CsRbSe2 (Pmc21)

This crystal was modelled from CsTe (Pbam) by replacing 50% of the Cs by Rb in an ordered pattern, then replacing Te by Se.

How was it computed?
We optimised the atoms and lattice with plane-wave r2SCAN in our DFT code, keeping the symmetry. We then ran the hybrid HSE06 (our DFT code) on the result. For comparison we relaxed it with PBEsol (our DFT code).

Computing times, on virtual CPUs of a shared AMD EPYC server
Method | k-points | One run
r2SCAN (our DFT code) | 5×3×6 | 2 min on 1 CPU
PBEsol (our DFT code) | 5×3×6 | 73 s on 1 CPU
r2SCAN+D3(BJ) (our DFT code) | 5×3×6 | 1.8 min on 1 CPU
MGGAC (VASP) | 5×3×6 | not given
DD-RSH-CAM (VASP) | 3×2×3 | not given
HSE06 (our DFT code) | 3×2×3 | 75 s on 1 CPU
One run is the wall time to compute the 8-atom cell from scratch, at fixed geometry with those k-points, plus any analysis of its bands, orbitals and charges, which differs between methods. One run of DD-RSH-CAM (VASP) leaves out the run for its permittivity.

A machine-learned potential finds that this structure, once disturbed, distorts and gains at least 34 meV per atom.

Where are the atoms?
The crystal is orthorhombic (Pmc21). Its primitive cell in fractional coordinates:
a, b, c = 5.872, 10.73, 4.631 Å; α, β, γ = 90°, 90°, 90°
Se 0.1468 0.4106 0.5
Se 0.8959 0.5898 0.5
Se 0.6041 0.0898 0.5
Se 0.3532 0.9106 0.5
Rb 0.1804 0.1377 0
Rb 0.3196 0.6377 0
Cs 0.8201 0.8618 0
Cs 0.6799 0.3618 0

What does the calculation predict?
Property | Method and value
Band gap (eV) | r2SCAN gives 1.59, HSE06 gives 2.21, PBEsol gives 1.22
Formation energy (eV/atom) | r2SCAN gives −1.117, PBEsol gives −0.925
Volume per atom (Å³) | r2SCAN gives 36.47, PBEsol gives 34.50
Mean static permittivity | r2SCAN gives 7.6, PBEsol gives 8.6

In r2SCAN the gap is indirect; the valence edge is mainly Se p; the conduction edge is mainly Se p. The hybrid DD-RSH-CAM in the program VASP disagrees on the band gap, giving 3.17 eV. The machine-learned potential PET-OMAD-S+D3(BJ) disagrees on the volume per atom, giving 31.62 Å³.

What is known of its stability?
At 0 K, r2SCAN finds no imaginary vibration at the zone centre.